Orthorhombic Ni3Zn3Sn2 from first principles

The starting structure is that of Cu3Sn (Pmmn), with Cu replaced by equal parts of Ni and Zn in one ordered arrangement.

How was it computed?
The geometry is from PBE (VASP, 450 eV cutoff) under symmetry constraints. Values from the machine-learned potential MACE-MPA-0 follow a separate relaxation.

Computing times, on virtual CPUs of a shared server
Method | k-points | One run
PBE (VASP) | 9×7×8 | 2.8 min on 4 CPUs
MACE-MPA-0 | n/a | under 1 s on 1 CPU
One run is the wall time to compute the 8-atom cell from scratch, at fixed geometry with those k-points, plus any analysis of its bands, orbitals and charges, which differs between methods.

The density of states is a broadened average over interpolated bands, and can be 20% or more from the value at the Fermi level itself. The properties listed below are for a state with no moment on Ni. The k-mesh alone can make changes of about 3% in the density of states, so its trend here is hardly resolved.

Where are the atoms?
data_Ni3Zn3Sn2
_symmetry_space_group_name_H-M 'Pmm2'
_symmetry_Int_Tables_number 25
_cell_length_a 4.327
_cell_length_b 5.713
_cell_length_c 4.899
_cell_angle_alpha 90
_cell_angle_beta 90
_cell_angle_gamma 90
loop_
_atom_site_label
_atom_site_fract_x
_atom_site_fract_y
_atom_site_fract_z
Ni1 0.5 0 0.3136
Ni2 0 0.244 0.1406
Zn1 0.5 0.23 0.864
Zn2 0 0.5 0.7299
Sn1 0.5 0.5 0.3383
Sn2 0 0 0.6089

What is known of its stability?
At 0 K, MACE-MPA-0 finds no imaginary vibration in a supercell of 64 atoms.

What does the calculation predict?
Formation energy (eV/atom): PBE gives −0.045, MACE-MPA-0 gives −0.058
Volume per atom (Å³): PBE gives 15.14, MACE-MPA-0 gives 14.93
Bulk modulus (GPa): MACE-MPA-0 gives 95
Density of states at E_F (states/eV per atom): PBE gives 0.45

It has no band gap in PBE, and the states at the Fermi level are mainly Ni d.